Relaxed structures: Ag2Al3

Films of Ag2Al3 were cut with (0001) or (10-11) faces. Each has the bulk's composition, and bare surfaces. Indices refer to the conventional cell of the ordered crystal (R-3m). On the cubic axes of the simpler crystal in which Al and Ag aren't told apart, (0001) is of the type {111} and (10-11) is of the type {733}. The in-plane lattice was held at the bulk's, and all atoms relaxed.

The (0001) surface of Ag2Al3 (R-3m), 10.8 Å film, relaxed in r2SCAN (VASP):
5
Lattice="2.9439 0 0 -1.4719 2.5495 0 0 0 21.6083" pbc="T T F"
Al 0 0 6.244
Ag 0 1.7 8.555
Al 1.472 0.85 10.804
Ag 0 0 13.053
Al 0 1.7 15.364

The (0001) surface of Ag2Al3 (R-3m), 10.8 Å film, relaxed in PBEsol (VASP):
5
Lattice="2.9507 0 0 -1.4754 2.5554 0 0 0 21.6083" pbc="T T F"
Al 0 0 6.305
Ag 0 1.704 8.592
Al 1.475 0.852 10.804
Ag 0 0 13.016
Al 0 1.704 15.303
